Computed properties of La3BiS2 (P-3m1)

The starting structure is a calculated one from the Open Quantum Materials Database.

How was it computed?
r2SCAN: meta-GGA DFT (our DFT code), gave the structure
HSE06: hybrid DFT (our DFT code), at the r2SCAN geometry
PBEsol: plane-wave DFT (our DFT code), relaxed for itself
PET-OMAD-S: machine-learned potential, relaxed for itself

Computing times, on virtual CPUs of a shared AMD EPYC server
Method | k-points | One run
r2SCAN (our DFT code) | 11×11×4 | 57 s on 1 CPU
r2SCAN (VASP) | 11×11×4 | not given
PBEsol (our DFT code) | 11×11×4 | 47 s on 1 CPU
TASK (VASP) | 11×11×4 | not given
r2SCAN+SOC (our DFT code) | 11×11×4 | 1.7 min on 1 CPU
HSE06 (our DFT code) | 10×10×4 | 70 s on 8 CPUs
PET-OMAD-S | n/a | under 1 s on 1 CPU
One run is the wall time to compute the 6-atom cell from scratch, at fixed geometry with those k-points, plus any analysis of its bands, orbitals and charges, which differs between methods.

The formation energy's elemental references include the S8 molecule. HSE06 tends to make a metal's bands too wide and its moments too large, so a GGA is often nearer to measurement. The density of states is a broadened average over interpolated bands, and can be 20% or more from the value at the Fermi level itself.

Where are the atoms?
The crystal is trigonal (P-3m1). Its primitive cell in fractional coordinates:
a, b, c = 4.351, 4.351, 10.62 Å; α, β, γ = 90°, 90°, 120°
S 0.3333 0.6667 0.8466
S 0.6667 0.3333 0.1534
La 0 0 0
La 0.3333 0.6667 0.3065
La 0.6667 0.3333 0.6935
Bi 0 0 0.5

What does the calculation predict?
Formation energy (eV/atom): r2SCAN gives −2.017, PBEsol gives −1.803, PET-OMAD-S gives −1.680
Volume per atom (Å³): r2SCAN gives 29.02, PBEsol gives 27.74, PET-OMAD-S gives 27.96
Bulk modulus (GPa): PBEsol gives 74, PET-OMAD-S gives 65
Density of states at E_F (states/eV per atom): r2SCAN gives 0.47, HSE06 gives 0.36, PBEsol gives 0.48
Shear modulus (GPa): PBEsol gives 38, PET-OMAD-S gives 23
Debye temperature from elasticity (K): PBEsol gives 256, PET-OMAD-S gives 202
Highest phonon at Γ (cm⁻¹): PBEsol gives 248, PET-OMAD-S gives 220

It has no band gap in r2SCAN, and the states at the Fermi level are mainly La d. It has none in HSE06 either.

What is known of its stability?
At 0 K, PBEsol finds no imaginary vibration at the zone centre.